Relaxed structures: Zr4CoAg

Films of Zr4CoAg with (101) faces were cut to different thicknesses. Each has the bulk's composition, and bare surfaces. The in-plane lattice was held at the bulk's, and all atoms relaxed.

Zr4CoAg (P4/mcc), relaxed in PBEsol:
{"group": "P4/mcc", "cell": {"a": 6.56, "c": 5.343}, "sites": [["Ag", "2c", 0.5, 0.5, 0.25], ["Co", "2a", 0, 0, 0.25], ["Zr", "8m", 0.1446, 0.3212, 0]]}

Zr4CoAg (P4/mcc), relaxed in r2SCAN+rVV10:
{"group": "P4/mcc", "cell": {"a": 6.592, "c": 5.421}, "sites": [["Ag", "2c", 0.5, 0.5, 0.25], ["Co", "2a", 0, 0, 0.25], ["Zr", "8m", 0.1446, 0.3202, 0]]}

The (101) surface of Zr4CoAg (P4/mcc), 4.1 Å film, relaxed in r2SCAN:
12
Lattice="6.614 0 0 0 8.5672 0 0 0 15.9446" pbc="T T F"
Zr 5.7 3.791 6.597
Ag 3.269 1.725 6.722
Zr 2.176 7.519 6.855
Co 0.031 6.194 7.192
Zr 2.17 4.364 7.408
Zr 5.713 8.554 7.356
Zr 4.444 5.937 8.536
Zr 0.901 1.747 8.589
Co 6.583 4.108 8.753
Zr 4.438 2.782 9.09
Ag 3.345 0.009 9.223
Zr 0.914 6.511 9.348

The (101) surface of Zr4CoAg (P4/mcc), 4.1 Å film, relaxed in PBEsol:
12
Lattice="6.5606 0 0 0 8.4611 0 0 0 15.9446" pbc="T T F"
Ag 3.224 1.703 6.727
Zr 5.668 3.653 6.657
Zr 2.187 7.449 6.862
Co 0.005 6.101 7.166
Zr 5.641 8.459 7.336
Zr 2.152 4.322 7.398
Zr 4.408 5.851 8.547
Zr 0.92 1.715 8.609
Co 6.556 4.073 8.779
Zr 4.374 2.725 9.083
Ag 3.336 0.01 9.218
Zr 0.892 6.521 9.287

The (101) surface of Zr4CoAg (P4/mcc), 4.1 Å film, relaxed in r2SCAN+rVV10:
12
Lattice="6.5923 0 0 0 8.535 0 0 0 15.9446" pbc="T T F"
Zr 5.679 3.759 6.605
Ag 3.258 1.716 6.732
Zr 2.176 7.489 6.842
Co 0.032 6.168 7.185
Zr 5.691 8.529 7.346
Zr 2.163 4.345 7.409
Zr 4.43 5.918 8.536
Zr 0.901 1.734 8.599
Co 6.561 4.095 8.759
Zr 4.416 2.774 9.103
Ag 3.334 0.012 9.212
Zr 0.913 6.504 9.34

The (101) surface of Zr4CoAg (P4/mcc), 6.2 Å film, relaxed in r2SCAN:
18
Lattice="6.614 0 0 0 8.5672 0 0 0 18.016" pbc="T T F"
Ag 3.259 1.85 6.553
Zr 1.865 7.737 6.632
Zr 5.766 3.999 6.743
Co 0.183 6.143 7.148
Zr 5.513 8.431 7.319
Zr 2.241 4.598 7.49
Zr 0.939 1.745 8.517
Ag 3.221 0.013 9.008
Zr 4.504 2.663 9.035
Co 0.18 4.297 9.008
Zr 4.504 5.931 8.981
Zr 0.939 6.848 9.499
Zr 2.241 3.996 10.526
Zr 5.513 0.163 10.697
Co 0.183 2.45 10.868
Zr 5.766 4.595 11.273
Zr 1.865 0.856 11.384
Ag 3.259 6.743 11.462

The (101) surface of Zr4CoAg (P4/mcc), 6.2 Å film, relaxed in PBEsol:
18
Lattice="6.5606 0 0 0 8.4611 0 0 0 18.016" pbc="T T F"
Ag 3.266 1.788 6.61
Zr 1.909 7.591 6.68
Zr 5.681 3.88 6.768
Co 0.178 6.023 7.164
Zr 5.508 8.31 7.36
Zr 2.205 4.47 7.486
Zr 0.92 1.708 8.513
Zr 4.424 5.841 8.916
Ag 3.204 0.013 9.008
Co 0.137 4.243 9.008
Zr 4.424 2.646 9.1
Zr 0.92 6.779 9.503
Zr 2.205 4.016 10.53
Zr 5.508 0.177 10.656
Co 0.178 2.464 10.852
Zr 5.681 4.607 11.248
Zr 1.909 0.896 11.336
Ag 3.266 6.699 11.406

The (101) surface of Zr4CoAg (P4/mcc), 6.2 Å film, relaxed in r2SCAN+rVV10:
18
Lattice="6.5923 0 0 0 8.535 0 0 0 18.016" pbc="T T F"
Ag 3.244 1.84 6.572
Zr 1.87 7.707 6.626
Zr 5.746 3.964 6.739
Co 0.174 6.116 7.147
Zr 5.493 8.406 7.307
Zr 2.233 4.575 7.49
Zr 0.941 1.732 8.528
Ag 3.217 0.013 9.008
Zr 4.491 2.651 9.048
Co 0.173 4.28 9.008
Zr 4.491 5.91 8.968
Zr 0.941 6.829 9.488
Zr 2.233 3.986 10.526
Zr 5.493 0.155 10.709
Co 0.174 2.444 10.869
Zr 5.746 4.597 11.277
Zr 1.87 0.854 11.39
Ag 3.244 6.721 11.444

The (101) surface of Zr4CoAg (P4/mcc), 8.3 Å film, relaxed in r2SCAN:
24
Lattice="6.614 0 0 0 8.5672 0 0 0 20.0874" pbc="T T F"
Zr 2.091 7.474 6.58
Ag 3.262 1.783 6.657
Zr 5.692 3.78 6.727
Co 0.179 6.056 7.072
Zr 5.723 8.426 7.315
Zr 2.133 4.418 7.567
Zr 4.434 5.903 8.627
Zr 0.892 1.772 8.676
Ag 3.277 0.012 8.88
Co 6.579 4.223 8.962
Zr 4.429 2.687 9.291
Zr 0.992 6.827 9.386
Zr 5.622 0.058 10.701
Zr 2.185 4.198 10.796
Co 0.035 2.662 11.125
Ag 3.337 6.873 11.207
Zr 5.722 5.113 11.411
Zr 2.18 0.982 11.461
Zr 4.481 2.466 12.52
Zr 0.891 7.026 12.772
Co 6.435 0.829 13.015
Zr 0.922 3.105 13.36
Ag 3.352 5.102 13.431
Zr 4.523 7.978 13.507

The (101) surface of Zr4CoAg (P4/mcc), 8.3 Å film, relaxed in PBEsol:
24
Lattice="6.5606 0 0 0 8.4611 0 0 0 20.0874" pbc="T T F"
Zr 2.089 7.388 6.631
Ag 3.25 1.746 6.703
Zr 5.643 3.683 6.782
Co 0.183 5.954 7.095
Zr 5.676 8.321 7.34
Zr 2.133 4.349 7.585
Zr 4.396 5.839 8.63
Zr 0.905 1.731 8.697
Ag 3.259 0.011 8.911
Co 6.537 4.171 8.986
Zr 4.389 2.658 9.31
Zr 0.978 6.745 9.399
Zr 5.582 0.055 10.689
Zr 2.172 4.142 10.777
Co 0.024 2.629 11.101
Ag 3.302 6.789 11.177
Zr 5.656 5.069 11.39
Zr 2.165 0.96 11.457
Zr 4.427 2.45 12.502
Zr 0.885 6.939 12.747
Co 6.377 0.845 12.992
Zr 0.918 3.117 13.306
Ag 3.31 5.053 13.384
Zr 4.471 7.873 13.457

The (101) surface of Zr4CoAg (P4/mcc), 8.3 Å film, relaxed in r2SCAN+rVV10:
24
Lattice="6.5923 0 0 0 8.535 0 0 0 20.0874" pbc="T T F"
Zr 2.094 7.451 6.582
Ag 3.251 1.772 6.67
Zr 5.673 3.75 6.728
Co 0.176 6.031 7.074
Zr 5.702 8.402 7.312
Zr 2.129 4.4 7.567
Zr 4.422 5.879 8.627
Zr 0.896 1.76 8.68
Ag 3.271 0.009 8.889
Co 6.56 4.207 8.963
Zr 4.415 2.674 9.297
Zr 0.989 6.804 9.384
Zr 5.603 0.055 10.704
Zr 2.177 4.185 10.79
Co 0.033 2.652 11.124
Ag 3.322 6.85 11.199
Zr 5.696 5.099 11.407
Zr 2.171 0.98 11.461
Zr 4.463 2.46 12.52
Zr 0.89 6.992 12.776
Co 6.416 0.828 13.014
Zr 0.919 3.109 13.359
Ag 3.342 5.087 13.417
Zr 4.498 7.943 13.506
